Relaxed structures: LiCu2Ge

In LiCu2Ge, every Li atom was replaced by Mg, Zn or Ag. Each began in the structure of LiCu2Ge, and the atoms and the lattice relaxed within its symmetry.

LiCu2Ge (Fm-3m), relaxed in r2SCAN (VASP):
{"group": "Fm-3m", "cell": {"a": 5.831}, "sites": [["Cu", "8c", 0.25, 0.25, 0.25], ["Ge", "4a", 0, 0, 0], ["Li", "4b", 0, 0, 0.5]]}

LiCu2Ge (Fm-3m), relaxed in MS2 (GPAW):
{"group": "Fm-3m", "cell": {"a": 5.811}, "sites": [["Cu", "8c", 0.25, 0.25, 0.25], ["Ge", "4a", 0, 0, 0], ["Li", "4b", 0, 0, 0.5]]}

LiCu2Ge (Fm-3m), relaxed in AM05 (SIESTA):
{"group": "Fm-3m", "cell": {"a": 5.831}, "sites": [["Cu", "8c", 0.25, 0.25, 0.25], ["Ge", "4a", 0, 0, 0], ["Li", "4b", 0, 0, 0.5]]}

MgCu2Ge (Fm-3m), unstable to distortion according to a learned potential, relaxed in PBEsol (VASP):
{"group": "Fm-3m", "cell": {"a": 6.071}, "sites": [["Cu", "8c", 0.25, 0.25, 0.25], ["Ge", "4a", 0, 0, 0], ["Mg", "4b", 0, 0, 0.5]]}

MgCu2Ge (Fm-3m), unstable to distortion according to a learned potential, relaxed in LDA (GPAW):
{"group": "Fm-3m", "cell": {"a": 5.994}, "sites": [["Cu", "8c", 0.25, 0.25, 0.25], ["Ge", "4a", 0, 0, 0], ["Mg", "4b", 0, 0, 0.5]]}

MgCu2Ge (Fm-3m), unstable to distortion according to a learned potential, relaxed in MS2 (GPAW):
{"group": "Fm-3m", "cell": {"a": 6.063}, "sites": [["Cu", "8c", 0.25, 0.25, 0.25], ["Ge", "4a", 0, 0, 0], ["Mg", "4b", 0, 0, 0.5]]}

MgCu2Ge (Fm-3m), unstable to distortion according to a learned potential, relaxed in AM05 (SIESTA):
{"group": "Fm-3m", "cell": {"a": 6.088}, "sites": [["Cu", "8c", 0.25, 0.25, 0.25], ["Ge", "4a", 0, 0, 0], ["Mg", "4b", 0, 0, 0.5]]}

ZnCu2Ge (Fm-3m), unstable to distortion according to a learned potential, relaxed in PBEsol (VASP):
{"group": "Fm-3m", "cell": {"a": 5.966}, "sites": [["Cu", "8c", 0.25, 0.25, 0.25], ["Ge", "4a", 0, 0, 0], ["Zn", "4b", 0, 0, 0.5]]}

ZnCu2Ge (Fm-3m), unstable to distortion according to a learned potential, relaxed in LDA (GPAW):
{"group": "Fm-3m", "cell": {"a": 5.893}, "sites": [["Cu", "8c", 0.25, 0.25, 0.25], ["Ge", "4a", 0, 0, 0], ["Zn", "4b", 0, 0, 0.5]]}

ZnCu2Ge (Fm-3m), unstable to distortion according to a learned potential, relaxed in MS2 (GPAW):
{"group": "Fm-3m", "cell": {"a": 5.946}, "sites": [["Cu", "8c", 0.25, 0.25, 0.25], ["Ge", "4a", 0, 0, 0], ["Zn", "4b", 0, 0, 0.5]]}

ZnCu2Ge (Fm-3m), unstable to distortion according to a learned potential, relaxed in AM05 (SIESTA):
{"group": "Fm-3m", "cell": {"a": 5.961}, "sites": [["Cu", "8c", 0.25, 0.25, 0.25], ["Ge", "4a", 0, 0, 0], ["Zn", "4b", 0, 0, 0.5]]}

AgCu2Ge (Fm-3m), unstable to distortion according to a learned potential, relaxed in PBEsol (VASP):
{"group": "Fm-3m", "cell": {"a": 6.066}, "sites": [["Ag", "4b", 0, 0, 0.5], ["Cu", "8c", 0.25, 0.25, 0.25], ["Ge", "4a", 0, 0, 0]]}

AgCu2Ge (Fm-3m), unstable to distortion according to a learned potential, relaxed in LDA (GPAW):
{"group": "Fm-3m", "cell": {"a": 6.0}, "sites": [["Ag", "4b", 0, 0, 0.5], ["Cu", "8c", 0.25, 0.25, 0.25], ["Ge", "4a", 0, 0, 0]]}

AgCu2Ge (Fm-3m), unstable to distortion according to a learned potential, relaxed in MS2 (GPAW):
{"group": "Fm-3m", "cell": {"a": 6.059}, "sites": [["Ag", "4b", 0, 0, 0.5], ["Cu", "8c", 0.25, 0.25, 0.25], ["Ge", "4a", 0, 0, 0]]}

AgCu2Ge (Fm-3m), unstable to distortion according to a learned potential, relaxed in AM05 (SIESTA):
{"group": "Fm-3m", "cell": {"a": 6.067}, "sites": [["Ag", "4b", 0, 0, 0.5], ["Cu", "8c", 0.25, 0.25, 0.25], ["Ge", "4a", 0, 0, 0]]}

MgCu2Ge (Fm-3m), held on the lattice of LiCu2Ge, relaxed in r2SCAN (VASP):
{"group": "Fm-3m", "cell": {"a": 5.831}, "sites": [["Cu", "8c", 0.25, 0.25, 0.25], ["Ge", "4a", 0, 0, 0], ["Mg", "4b", 0, 0, 0.5]]}

MgCu2Ge (Fm-3m), held on the lattice of LiCu2Ge, relaxed in PBEsol (VASP):
{"group": "Fm-3m", "cell": {"a": 5.812}, "sites": [["Cu", "8c", 0.25, 0.25, 0.25], ["Ge", "4a", 0, 0, 0], ["Mg", "4b", 0, 0, 0.5]]}

MgCu2Ge (Fm-3m), held on the lattice of LiCu2Ge, relaxed in LDA (GPAW):
{"group": "Fm-3m", "cell": {"a": 5.75}, "sites": [["Cu", "8c", 0.25, 0.25, 0.25], ["Ge", "4a", 0, 0, 0], ["Mg", "4b", 0, 0, 0.5]]}

MgCu2Ge (Fm-3m), held on the lattice of LiCu2Ge, relaxed in MS2 (GPAW):
{"group": "Fm-3m", "cell": {"a": 5.811}, "sites": [["Cu", "8c", 0.25, 0.25, 0.25], ["Ge", "4a", 0, 0, 0], ["Mg", "4b", 0, 0, 0.5]]}

MgCu2Ge (Fm-3m), held on the lattice of LiCu2Ge, relaxed in AM05 (SIESTA):
{"group": "Fm-3m", "cell": {"a": 5.831}, "sites": [["Cu", "8c", 0.25, 0.25, 0.25], ["Ge", "4a", 0, 0, 0], ["Mg", "4b", 0, 0, 0.5]]}
